Relaxed structures: Pb4S3

In Pb4S3, a fraction x of the S atoms was replaced by Se. Every composition used one cell of 14 atoms with 6 of these sites, and the atoms and the lattice relaxed.

Pb4S3 (C2/m), relaxed in PBEsol:
{"group": "C2/m", "cell": {"a": 6.815, "b": 3.949, "c": 13.871, "beta": 99.49}, "sites": [["Pb", "4i", 0.1215, 0.5, 0.8667], ["Pb", "4i", 0.1367, 0, 0.401], ["S", "2a", 0, 0, 0], ["S", "4i", 0.24, 0, 0.727]]}

Pb4S3 (C2/m), relaxed in r2SCAN:
{"group": "C2/m", "cell": {"a": 6.972, "b": 4.023, "c": 13.892, "beta": 99.66}, "sites": [["Pb", "4i", 0.1223, 0.5, 0.8669], ["Pb", "4i", 0.134, 0, 0.4002], ["S", "2a", 0, 0, 0], ["S", "4i", 0.2423, 0, 0.7282]]}

Pb4S3 (C2/m), relaxed in HSE06:
{"group": "C2/m", "cell": {"a": 6.953, "b": 4.015, "c": 13.899, "beta": 99.65}, "sites": [["Pb", "4i", 0.1223, 0.5, 0.8672], ["Pb", "4i", 0.1342, 0, 0.3994], ["S", "2a", 0, 0, 0], ["S", "4i", 0.2421, 0, 0.7284]]}

Pb4SeS2 (C2/m), relaxed in r2SCAN:
{"group": "C2/m", "cell": {"a": 27.836, "b": 4.07, "c": 7.008, "beta": 94.92}, "sites": [["Pb", "4i", 0.0487, 0.5, 0.6768], ["Pb", "4i", 0.0492, 0, 0.193], ["Pb", "4i", 0.1832, 0, 0.5547], ["Pb", "4i", 0.186, 0.5, 0.0687], ["S", "4i", 0.1114, 0.5, 0.3727], ["S", "4i", 0.2453, 0.5, 0.7485], ["Se", "4i", 0.116, 0, 0.8743]]}

Pb4SeS2 (C2/m), relaxed in HSE06:
{"group": "C2/m", "cell": {"a": 27.83, "b": 4.058, "c": 6.998, "beta": 94.79}, "sites": [["Pb", "4i", 0.0493, 0.5, 0.6764], ["Pb", "4i", 0.0495, 0, 0.195], ["Pb", "4i", 0.1835, 0, 0.5559], ["Pb", "4i", 0.1861, 0.5, 0.068], ["S", "4i", 0.1121, 0.5, 0.3732], ["S", "4i", 0.2459, 0.5, 0.7486], ["Se", "4i", 0.1157, 0, 0.8748]]}

Pb8Se3S3 (C2/m), unstable to distortion according to a learned potential, relaxed in r2SCAN:
{"group": "C2/m", "cell": {"a": 27.345, "b": 4.088, "c": 7.195, "beta": 94.52}, "sites": [["Pb", "4i", 0.0659, 0, 0.681], ["Pb", "4i", 0.0691, 0.5, 0.1949], ["Pb", "4i", 0.1987, 0, 0.0326], ["Pb", "4i", 0.2069, 0.5, 0.5955], ["S", "2d", 0, 0.5, 0.5], ["S", "4i", 0.1337, 0.5, 0.8761], ["Se", "2a", 0, 0, 0], ["Se", "4i", 0.1409, 0, 0.3814]]}

Pb8Se3S3 (C2/m), unstable to distortion according to a learned potential, relaxed in HSE06:
{"group": "C2/m", "cell": {"a": 27.42, "b": 4.081, "c": 7.163, "beta": 94.59}, "sites": [["Pb", "4i", 0.0657, 0, 0.6815], ["Pb", "4i", 0.0689, 0.5, 0.1942], ["Pb", "4i", 0.1981, 0, 0.0364], ["Pb", "4i", 0.2062, 0.5, 0.5921], ["S", "2d", 0, 0.5, 0.5], ["S", "4i", 0.1344, 0.5, 0.877], ["Se", "2a", 0, 0, 0], ["Se", "4i", 0.1405, 0, 0.3812]]}

Pb8Se5S (C2/m), relaxed in r2SCAN:
{"group": "C2/m", "cell": {"a": 27.741, "b": 4.149, "c": 7.218, "beta": 94.86}, "sites": [["Pb", "4i", 0.0651, 0, 0.6812], ["Pb", "4i", 0.0667, 0.5, 0.197], ["Pb", "4i", 0.2026, 0, 0.0578], ["Pb", "4i", 0.2029, 0.5, 0.5776], ["S", "2d", 0, 0.5, 0.5], ["Se", "2a", 0, 0, 0], ["Se", "4i", 0.1352, 0.5, 0.8776], ["Se", "4i", 0.1384, 0, 0.3809]]}

Pb8Se5S (C2/m), relaxed in HSE06:
{"group": "C2/m", "cell": {"a": 27.791, "b": 4.138, "c": 7.193, "beta": 94.86}, "sites": [["Pb", "4i", 0.0648, 0, 0.6814], ["Pb", "4i", 0.0667, 0.5, 0.1961], ["Pb", "4i", 0.2014, 0, 0.0603], ["Pb", "4i", 0.203, 0.5, 0.5746], ["S", "2d", 0, 0.5, 0.5], ["Se", "2a", 0, 0, 0], ["Se", "4i", 0.1353, 0.5, 0.8779], ["Se", "4i", 0.1382, 0, 0.3806]]}

Pb4Se3 (C2/m), relaxed in PBEsol:
{"group": "C2/m", "cell": {"a": 7.092, "b": 4.099, "c": 14.057, "beta": 99.65}, "sites": [["Pb", "4i", 0.1215, 0.5, 0.8645], ["Pb", "4i", 0.1366, 0, 0.4073], ["Se", "2a", 0, 0, 0], ["Se", "4i", 0.2404, 0, 0.723]]}
